Computed properties of PbSi7C2Ge6 (Imm2)

PbSi7C2Ge6 was modelled from SnSi7C2Ge6 (Imm2; itself made from SiGe by substitution) by replacing Sn by Pb.

Structure relaxed by r2SCAN in our DFT code. Relaxed separately: the hybrid HSE06 (our DFT code) and PBEsol (our DFT code).

Computing times, on virtual CPUs of a shared AMD EPYC server
Method | k-points | One run
r2SCAN (our DFT code) | 6×6×6 | 2.9 min on 1 CPU
PBEsol (our DFT code) | 6×6×6 | 1.7 min on 1 CPU
TPSS (VASP) | 6×6×6 | not given
HSE06 (our DFT code) | 6×6×6 | 84 s on 12 CPUs
One run is the wall time to compute the 16-atom cell from scratch, at fixed geometry with those k-points, plus any analysis of its bands, orbitals and charges, which differs between methods.

The formation energy's elemental references include diamond-cubic C. HSE06 tends to make a metal's bands too wide and its moments too large, so a GGA is often nearer to measurement. The density of states is a broadened average over interpolated bands, and can be 20% or more from the value at the Fermi level itself.

Orthorhombic, Imm2 (No. 44), with a = 7.381 Å, b = 7.574 Å, c = 10.831 Å
C 4d (0, 0.259, 0.6414)
Si 8e (0.274, 0.257, 0.2392), 2a (0, 0, 0.0066), 2b (1/2, 0, 0.0347), 2a (0, 0, 0.5485)
Ge 4d (0, 0.255, 0.1241), 4c (0.252, 0, 0.8808), 4c (0.175, 0, 0.3506)
Pb 2b (1/2, 0, 0.4593)

At 0 K, r2SCAN finds no imaginary vibration at the zone centre. In r2SCAN it is unstable against its elements.

Property | Method and value
Formation energy (eV/atom) | r2SCAN gives 0.403, HSE06 gives 0.440, PBEsol gives 0.371
Volume per atom (Å³) | r2SCAN gives 18.92, HSE06 gives 18.79, PBEsol gives 18.52
Bulk modulus (GPa) | PBEsol gives 72
Density of states within 0.4 eV of E_F (states/eV per atom) | r2SCAN gives 0.19, HSE06 gives 0.15, PBEsol gives 0.24
Shear modulus (GPa) | PBEsol gives 33
Debye temperature from elasticity (K) | PBEsol gives 326

It has no band gap in r2SCAN. It has none in HSE06 either. The tight-binding model GFN1-xTB has no result, as it failed a test of convergence.